Computed properties of CoAg5Al (I4mm)

CoAg5Al was derived from CoCu5Al (I4mm; itself made from Cu by substitution) by replacing Cu by Ag.

PBEsol: plane-wave DFT (VASP), gave the structure
PET-OMat-S: machine-learned potential, relaxed for itself
r2SCAN: meta-GGA DFT (VASP), at the PBEsol geometry

Computing times, on virtual CPUs of a shared Intel Xeon server
Method | k-points | One run
PBEsol (VASP) | 14×14×14 | not given
r2SCAN (VASP) | 14×14×14 | not given
PET-OMat-S | n/a | under 1 s on 1 CPU
PBEsol+DMFT (w2dynamics) | 12×12×12 | 14 min on 8 CPUs
One run is the wall time to compute the 7-atom cell from scratch, at fixed geometry with those k-points, plus any analysis of its bands, orbitals and charges, which differs between methods. DMFT's k-points and times are for primitive cells, which can have fewer atoms, and one run covers its bands and all the iterations of its loop.

A machine-learned potential finds that this structure, once disturbed, distorts and gains at least 12 meV per atom. The density of states is a broadened average over interpolated bands, and can be 20% or more from the value at the Fermi level itself. The spins were started parallel, and another order may lie lower.

The crystal is tetragonal (I4mm). Its primitive cell in fractional coordinates:
a, b, c = 2.845, 2.845, 13.595 Å; α, β, γ = 96.01°, 83.99°, 90°
Al 0.7192 0.2808 0.5616
Co 0.8553 0.1447 0.2894
Ag 0.9959 0.0041 0.0082
Ag 0.4199 0.5801 0.1603
Ag 0.2885 0.7115 0.423
Ag 0.1495 0.8505 0.701
Ag 0.5717 0.4283 0.8566

Property | PBEsol | PET-OMat-S | r2SCAN
Formation energy (eV/atom) | 0.121 | 0.121 | n/a
Spin moment per atom (μB) | 0.25 | n/a | 0.27
Volume per atom (Å³) | 15.55 | 16.48 | n/a
Bulk modulus (GPa) | n/a | 97 | n/a
Density of states at E_F (states/eV per atom) | 0.65 | n/a | 0.34

It has no band gap in PBEsol, and the states at the Fermi level are mainly Co d. Dynamical mean-field theory (PBEsol+DMFT in w2dynamics; U = 7.3 eV and J = 0.88 eV on Co d) describes the paramagnet at 600 K. Such results depend on U and J. The paramagnet is a metal whose quasiparticles are damped, so its mass enhancement is rough. It has a mass enhancement of 8.2 and unscreened d moments of up to 1.7 μB.

At 0 K, PET-OMat-S finds it unstable, with imaginary vibration in a supercell of 28 atoms (down to 58i cm⁻¹). In PBEsol it is unstable against its elements.